Crystal record: Ba2Ca4SeTe5 (C2/m)

Ba2Ca4SeTe5 was derived from Sr6SeTe5 (C2/m) by replacing 66.7% of the Sr by Ca in an ordered pattern, then replacing Sr by Ba.

We optimised the atoms and lattice with plane-wave HSE06 in VASP, keeping the symmetry. For comparison we relaxed it with r2SCAN (VASP) and the machine-learned potential PET-OMAD-S+D3(BJ).

Computing times, on virtual CPUs of a shared Intel Xeon server
Method | k-points | One run
HSE06 (VASP) | 2×2×2 | 4.6 min on 12 CPUs
r2SCAN (VASP) | 4×4×3 | 5.7 min on 6 CPUs
LC-ωPBE (VASP) | 2×2×2 | 3.3 min on 12 CPUs
PET-OMAD-S+D3(BJ) | n/a | under 1 s on 1 CPU
One run is the wall time to compute the 12-atom cell from scratch, at fixed geometry with those k-points, plus any analysis of its bands, orbitals and charges, which differs between methods. Semilocal runs correct the energies, forces and stresses of HSE06 (VASP) for a coarse k-mesh, and a single run's time leaves them out.

Spin-orbit coupling is left out of the properties listed below, though the crystal holds Te. The HSE06 k-mesh is coarse, which can put its gap about 0.05 eV off.

The crystal is monoclinic (C2/m). Its primitive cell in POSCAR format:
Ba2Ca4SeTe5
1.0
-6.9455 -1.3533 3.7789
6.9455 -1.3533 3.7789
0 8.024 -0.0317
Se Ba Ca Te
1 2 4 5
Direct
0.5 0.5 0.5
0.2589 0.2589 0.7437
0.7411 0.7411 0.2563
0.9045 0.5834 0.7459
0.0955 0.4166 0.2541
0.4166 0.0955 0.2541
0.5834 0.9045 0.7459
0 0 0
0.6825 0.3175 0
0.3175 0.6825 0
0.8192 0.1808 0.5
0.1808 0.8192 0.5

At 0 K, PET-OMAD-S+D3(BJ) finds no imaginary vibration at the zone centre.

Method | Band gap (eV) | Formation energy (eV/atom) | Volume per atom (Å³) | Bulk modulus (GPa)
HSE06 | 2.28 | −1.915 | 35.05 | n/a
r2SCAN | 1.91 | −1.993 | 35.23 | n/a
PET-OMAD-S+D3(BJ) | n/a | −1.733 | 32.09 | 41

In HSE06 the gap is indirect; the valence edge is mainly Te p; the conduction edge is mainly Ca d and Ba d. LC-ωPBE typically makes a semiconductor's gap 4.5 eV too wide. The hybrid LC-ωPBE in the program VASP disagrees on the band gap, giving 6.62 eV. PBEsol in the program Quantum ESPRESSO disagrees on the band gap, giving 1.29 eV.